Relaxed structures: In4AlN2Sb3

Films of In4AlN2Sb3 with (11-20) faces were cut to different thicknesses. Each has the bulk's composition, and bare surfaces. Indices refer to the conventional cell of the ordered crystal (R3m). The in-plane lattice was held at the bulk's, and all atoms relaxed.

The (11-20) surface of In4AlN2Sb3 (R3m), 4.1 Å film, relaxed in PBE:
20
Lattice="17.9336 -0.0002 0 -0.9511 7.09 0 0 0 15.0649" pbc="T T F"
Sb 15.024 2.78 5.827
Sb 7.666 4.416 5.899
Sb 0.206 6.024 6.059
Al 17.236 3.693 7.117
N 11.867 0.074 7.269
N 4.447 1.739 7.272
In 10.107 5.203 7.271
In 2.683 6.876 7.309
In 13.905 0.617 7.369
In 6.492 2.255 7.375
In 13.429 4.162 7.696
In 6.017 5.8 7.69
In 10.583 1.658 7.794
In 3.159 3.331 7.756
N 11.391 3.619 7.796
N 3.972 5.284 7.793
Al 17.712 0.148 7.948
Sb 0.681 2.479 9.006
Sb 8.142 0.871 9.166
Sb 14.548 6.325 9.238

The (11-20) surface of In4AlN2Sb3 (R3m), 6.2 Å film, relaxed in PBE:
30
Lattice="17.9336 -0.0002 0 -0.9511 7.09 0 0 0 17.1298" pbc="T T F"
Sb 14.554 3.336 5.939
Sb 7.445 4.775 5.956
Sb 0.26 6.159 6.065
In 13.798 0.696 6.659
In 6.429 2.228 6.655
Al 17.125 3.802 6.775
N 11.791 0.098 6.896
N 4.422 1.623 6.896
In 10.2 5.142 6.999
In 2.977 6.626 7.008
Sb 8.112 0.962 8.565
In 10.96 1.331 8.565
Sb 0.638 2.415 8.565
In 3.592 2.862 8.565
N 11.174 3.741 8.565
In 13.41 3.912 8.565
N 3.964 5.223 8.565
In 6.21 5.375 8.565
Sb 14.585 6.524 8.565
Al -0.632 6.803 8.565
In 10.2 5.142 10.131
In 2.977 6.626 10.122
N 11.791 0.098 10.234
N 4.422 1.623 10.234
Al 17.125 3.802 10.355
In 13.798 0.696 10.471
In 6.429 2.228 10.475
Sb 0.26 6.159 11.064
Sb 14.554 3.336 11.191
Sb 7.445 4.775 11.174

The (11-20) surface of In4AlN2Sb3 (R3m), 8.3 Å film, relaxed in PBE:
40
Lattice="17.9336 -0.0002 0 -0.9511 7.09 0 0 0 19.1947" pbc="T T F"
Sb 14.639 3.261 5.696
Sb 7.474 4.744 5.825
Sb 0.225 6.161 5.992
Al 17.136 3.798 6.747
In 13.728 0.78 6.762
In 6.473 2.274 6.802
N 11.754 0.115 7.162
N 4.496 1.606 7.16
In 10.073 5.167 7.234
In 2.825 6.66 7.246
In 13.412 4.019 8.219
In 6.08 5.496 8.264
Al -0.839 6.92 8.359
Sb 0.68 2.448 8.535
In 3.612 2.915 8.626
N 11.232 3.783 8.567
N 3.9 5.269 8.597
Sb 14.418 6.613 8.647
Sb 8.084 0.996 8.703
In 10.979 1.421 8.687
Sb 14.894 3.068 10.548
Sb 7.609 4.541 10.492
In 10.504 4.966 10.507
N 11.707 0.238 10.628
N 4.376 1.724 10.597
In 3.137 6.46 10.568
Sb 0.204 5.993 10.66
Al -0.364 3.375 10.836
In 6.556 1.951 10.931
In 13.888 0.474 10.976
In 3.3 3.115 11.948
In 10.548 1.622 11.961
N 11.278 3.66 12.032
N 4.021 5.151 12.034
Al 17.612 0.253 12.448
In 13.253 4.325 12.433
In 5.997 5.819 12.393
Sb 0.701 2.616 13.203
Sb 7.95 1.199 13.37
Sb 14.163 6.806 13.498
